Crystal record: K6BiSbO8 (P2)

This crystal was built from Na6BiSbO8 (P2; itself made from Li3SbO4 by substitution) by replacing Na by K.

PBEsol: plane-wave DFT (VASP), gave the structure
PBE0@PBE: hybrid DFT (GPAW), at the PBEsol geometry
MACE-MPA-0: machine-learned potential, relaxed for itself

Computing times, on virtual CPUs of a shared server
Method | k-points | One run
PBEsol (VASP) | 6×5×7 | not given
PBE0@PBE (GPAW) | 4×3×4 | 23 min on 8 CPUs
MACE-MPA-0 | n/a | under 1 s on 1 CPU
One run is the wall time to compute the 16-atom cell from scratch, at fixed geometry with those k-points, plus any analysis of its bands, orbitals and charges, which differs between methods.

Spin-orbit coupling is left out of the properties listed below, though the crystal holds Bi.

The crystal is monoclinic (P2). Its primitive cell in extended XYZ format, in Å:
16
Lattice="-6.5593 0 0.1315 0 -7.3814 0 1.9923 0 5.4845" pbc="T T T"
O -4.892 -6.775 1.581
O -4.568 -2.241 1.828
O -3.488 -5.113 4.576
O -1.079 -5.113 1.04
O -0.646 -0.731 1.446
O -3.921 -0.731 4.171
O 0.001 -2.241 3.788
O 0.325 -6.775 4.035
K -3.28 -4.414 0.066
K -2.283 -2.731 2.808
K 0 -2.869 0
K 0.996 -4.529 2.742
K -2.283 -6.554 2.808
K -3.28 -0.793 0.066
Sb 0.996 -0.894 2.742
Bi 0 -6.547 0

Bi has 6 O at 2.07 to 2.23 Å; Sb has 6 O at 1.97 to 2.10 Å.

Property | PBEsol | PBE0@PBE | MACE-MPA-0
Band gap (eV) | 1.15 | 3.41 | n/a
Formation energy (eV/atom) | −1.503 | n/a | −1.557
Volume per atom (Å³) | 16.72 | n/a | 17.77
Harmonic-mean electron mass (m_e) | 0.519 | n/a | n/a

In PBEsol the gap is indirect; the valence edge is mainly O p; the conduction edge is mainly O p and Bi s.

At 0 K, MACE-MPA-0 finds it unstable, with imaginary vibration at the zone centre (down to 30i cm⁻¹).